Relaxed structures: Cs2AgAuS2

The Ag and Au atoms of Cs2AgAuS2 were arranged in different patterns on the sites that they share. All patterns used one cell of 24 atoms with 8 of these sites, and the atoms and the lattice relaxed.

Cs2AgAuS2 (P-6m2), P-6m2 order with 0% unlike pairs, relaxed in PBEsol:
{"group": "P-6m2", "cell": {"a": 4.307, "c": 10.494}, "sites": [["Ag", "1c", "1/3", "2/3", 0], ["Au", "1f", "2/3", "1/3", 0.5], ["Cs", "2g", 0, 0, 0.2487], ["S", "1d", "1/3", "2/3", 0.5], ["S", "1e", "2/3", "1/3", 0]]}

Cs2AgAuS2 (Pmma), relaxed in PBEsol:
{"group": "Pmma", "cell": {"a": 10.479, "b": 4.32, "c": 7.437}, "sites": [["Ag", "2e", 0.25, 0, 0.168], ["Au", "2f", 0.25, 0.5, 0.6702], ["Cs", "2b", 0, 0.5, 0], ["Cs", "2c", 0, 0, 0.5], ["S", "2e", 0.25, 0, 0.8304], ["S", "2f", 0.25, 0.5, 0.334]]}

Cs2AgAuS2 (P-6m2), P-6m2 order with 50% unlike pairs, unstable to distortion according to a learned potential, relaxed in PBEsol:
{"group": "P-6m2", "cell": {"a": 8.615, "c": 10.477}, "sites": [["Ag", "1b", 0, 0, 0.5], ["Ag", "3j", 0.3334, 0.1667, 0], ["Au", "1c", "1/3", "2/3", 0], ["Au", "3k", 0.001, 0.5005, 0.5], ["Cs", "2i", "2/3", "1/3", 0.2514], ["Cs", "6n", 0.168, 0.3361, 0.2485], ["S", "1a", 0, 0, 0], ["S", "1d", "1/3", "2/3", 0.5], ["S", "3j", 0.0013, 0.5007, 0], ["S", "3k", 0.3352, 0.1676, 0.5]]}
